Crystal record: HfZr3Co4Pt4In4 (P-43m)

This crystal was derived from HfCoNiIn (F-43m) by replacing 75% of the Hf by Zr in an ordered pattern, then replacing Ni by Pt.

Method
r2SCAN: meta-GGA DFT (our DFT code), gave the structure
HSE06: hybrid DFT (our DFT code), at the r2SCAN geometry
PBEsol: plane-wave DFT (our DFT code), relaxed for itself

Computing times, on virtual CPUs of a shared AMD EPYC server
Method | k-points | One run
r2SCAN (our DFT code) | 5×5×5 | 3.1 min on 1 CPU
r2SCAN (GPAW) | 5×5×5 | not given
PBEsol (our DFT code) | 5×5×5 | 2.1 min on 1 CPU
LAK (VASP) | 5×5×5 | not given
mBEEF (VASP) | 5×5×5 | not given
HSE06 (our DFT code) | 5×5×5 | 2.3 min on 16 CPUs
PBEsol+DMFT (w2dynamics) | 6×6×6 | not given
One run is the wall time to compute the 16-atom cell from scratch, at fixed geometry with those k-points, plus any analysis of its bands, orbitals and charges, which differs between methods. DMFT's k-points and times are for primitive cells, which can have fewer atoms, and one run covers its bands and all the iterations of its loop.

r2SCAN tends to overstate a metal's moments. HSE06 tends to make a metal's bands too wide and its moments too large, so a GGA is often nearer to measurement. The density of states is a broadened average over interpolated bands, and can be 20% or more from the value at the Fermi level itself. Bulk HfZr3Co4Pt4In4 was computed with parallel spins. At its relaxed geometry under PBEsol, the lower of two antiparallel starts ends within 15 meV per magnetic atom, so the true order is left open. That test may not hold for r2SCAN, which finds much larger moments.

Properties
Method | Formation energy (eV/atom) | Spin moment per atom (μB) | Volume per atom (Å³) | Density of states within 0.4 eV of E_F (states/eV per atom)
r2SCAN | −0.667 | 0.49 | 16.98 | 0.25
HSE06 | n/a | 0.49 | n/a | 0.15
PBEsol | −0.528 | 0.31 | 16.43 | 0.69

It has no band gap in r2SCAN. It has none in HSE06 either. Dynamical mean-field theory (PBEsol+DMFT in w2dynamics; U = 7.3 eV and J = 0.88 eV on Co d) describes the paramagnet at 600 K. Such results depend on U and J. The paramagnet is a bad metal, in which d electrons of Co scatter too strongly to form quasiparticles, so it has no mass enhancement. It has unscreened d moments of up to 1.5 μB.

Stability
At 0 K, PBEsol finds almost no stiffness against one strain.

Structure
The crystal is cubic (P-43m). Its primitive cell in POSCAR format:
HfZr3Co4Pt4In4
1.0
0 6.4772 0
0 0 6.4772
6.4772 0 0
Co Pt In Zr Hf
4 4 4 3 1
Direct
0.7483 0.7483 0.7517
0.7483 0.2517 0.2483
0.2517 0.7483 0.2483
0.2517 0.2517 0.7517
0.2516 0.2516 0.2484
0.2516 0.7484 0.7516
0.7484 0.2516 0.7516
0.7484 0.7484 0.2484
0.5 0.5 0.5
0.5 0 0
0 0.5 0
0 0 0.5
0 0 0
0 0.5 0.5
0.5 0 0.5
0.5 0.5 0